Relaxed structures: Hf3Ga2

In Hf3Ga2, every Hf atom was replaced by Ti, Zr or Nb. Each began in the structure of Hf3Ga2, and the atoms and the lattice relaxed within its symmetry.

Hf3Ga2 (P4/mbm), relaxed in PBEsol (GPAW):
{"group": "P4/mbm", "cell": {"a": 7.223, "c": 3.617}, "sites": [["Ga", "4g", 0.1241, 0.3759, 0], ["Hf", "2a", 0, 0, 0], ["Hf", "4h", 0.1762, 0.6762, 0.5]]}

Hf3Ga2 (P4/mbm), relaxed in LDA (our DFT code):
{"group": "P4/mbm", "cell": {"a": 7.108, "c": 3.583}, "sites": [["Ga", "4g", 0.1233, 0.3767, 0], ["Hf", "2a", 0, 0, 0], ["Hf", "4h", 0.1769, 0.6769, 0.5]]}

Hf3Ga2 (P4/mbm), relaxed in HSE03 (our DFT code):
{"group": "P4/mbm", "cell": {"a": 7.262, "c": 3.68}, "sites": [["Ga", "4g", 0.1241, 0.3759, 0], ["Hf", "2a", 0, 0, 0], ["Hf", "4h", 0.1757, 0.6757, 0.5]]}

Ti3Ga2 (P4/mbm), relaxed in PBEsol (GPAW):
{"group": "P4/mbm", "cell": {"a": 6.986, "c": 3.276}, "sites": [["Ga", "4g", 0.1274, 0.3726, 0], ["Ti", "2a", 0, 0, 0], ["Ti", "4h", 0.1746, 0.6746, 0.5]]}

Ti3Ga2 (P4/mbm), relaxed in LDA (our DFT code):
{"group": "P4/mbm", "cell": {"a": 6.865, "c": 3.274}, "sites": [["Ga", "4g", 0.1266, 0.3734, 0], ["Ti", "2a", 0, 0, 0], ["Ti", "4h", 0.1752, 0.6752, 0.5]]}

Ti3Ga2 (P4/mbm), relaxed in HSE03 (our DFT code):
{"group": "P4/mbm", "cell": {"a": 7.047, "c": 3.267}, "sites": [["Ga", "4g", 0.1265, 0.3735, 0], ["Ti", "2a", 0, 0, 0], ["Ti", "4h", 0.1749, 0.6749, 0.5]]}

Ti3Ga2 (P4/mbm), relaxed in HSE06 (our DFT code):
{"group": "P4/mbm", "cell": {"a": 7.06, "c": 3.244}, "sites": [["Ga", "4g", 0.1264, 0.3736, 0], ["Ti", "2a", 0, 0, 0], ["Ti", "4h", 0.175, 0.675, 0.5]]}

Zr3Ga2 (P4/mbm), relaxed in LDA (our DFT code):
{"group": "P4/mbm", "cell": {"a": 7.203, "c": 3.627}, "sites": [["Ga", "4g", 0.1225, 0.3775, 0], ["Zr", "2a", 0, 0, 0], ["Zr", "4h", 0.1772, 0.6772, 0.5]]}

Zr3Ga2 (P4/mbm), relaxed in HSE03 (our DFT code):
{"group": "P4/mbm", "cell": {"a": 7.353, "c": 3.687}, "sites": [["Ga", "4g", 0.1231, 0.3769, 0], ["Zr", "2a", 0, 0, 0], ["Zr", "4h", 0.1765, 0.6765, 0.5]]}

Nb3Ga2 (P4/mbm), relaxed in LDA (our DFT code):
{"group": "P4/mbm", "cell": {"a": 6.817, "c": 3.449}, "sites": [["Ga", "4g", 0.1256, 0.3744, 0], ["Nb", "2a", 0, 0, 0], ["Nb", "4h", 0.1755, 0.6755, 0.5]]}

Nb3Ga2 (P4/mbm), relaxed in HSE03 (our DFT code):
{"group": "P4/mbm", "cell": {"a": 6.901, "c": 3.499}, "sites": [["Ga", "4g", 0.126, 0.374, 0], ["Nb", "2a", 0, 0, 0], ["Nb", "4h", 0.1751, 0.6751, 0.5]]}

Nb3Ga2 (P4/mbm), relaxed in HSE06 (our DFT code):
{"group": "P4/mbm", "cell": {"a": 6.893, "c": 3.499}, "sites": [["Ga", "4g", 0.126, 0.374, 0], ["Nb", "2a", 0, 0, 0], ["Nb", "4h", 0.1749, 0.6749, 0.5]]}

Nb3Ga2 (P4/mbm), held on the lattice of Hf3Ga2, relaxed in r2SCAN (our DFT code):
{"group": "P4/mbm", "cell": {"a": 7.224, "c": 3.662}, "sites": [["Ga", "4g", 0.1264, 0.3736, 0], ["Nb", "2a", 0, 0, 0], ["Nb", "4h", 0.1753, 0.6753, 0.5]]}

Nb3Ga2 (P4/mbm), held on the lattice of Hf3Ga2, relaxed in PBEsol (GPAW):
{"group": "P4/mbm", "cell": {"a": 7.222, "c": 3.618}, "sites": [["Ga", "4g", 0.1275, 0.3725, 0], ["Nb", "2a", 0, 0, 0], ["Nb", "4h", 0.1747, 0.6747, 0.5]]}

Nb3Ga2 (P4/mbm), held on the lattice of Hf3Ga2, relaxed in LDA (our DFT code):
{"group": "P4/mbm", "cell": {"a": 7.108, "c": 3.583}, "sites": [["Ga", "4g", 0.1265, 0.3735, 0], ["Nb", "2a", 0, 0, 0], ["Nb", "4h", 0.1753, 0.6753, 0.5]]}

Nb3Ga2 (P4/mbm), held on the lattice of Hf3Ga2, relaxed in HSE03 (our DFT code):
{"group": "P4/mbm", "cell": {"a": 7.262, "c": 3.679}, "sites": [["Ga", "4g", 0.1269, 0.3731, 0], ["Nb", "2a", 0, 0, 0], ["Nb", "4h", 0.1751, 0.6751, 0.5]]}

Nb3Ga2 (P4/mbm), held on the lattice of Hf3Ga2, relaxed in HSE06 (our DFT code):
{"group": "P4/mbm", "cell": {"a": 7.258, "c": 3.679}, "sites": [["Ga", "4g", 0.1269, 0.3731, 0], ["Nb", "2a", 0, 0, 0], ["Nb", "4h", 0.175, 0.675, 0.5]]}
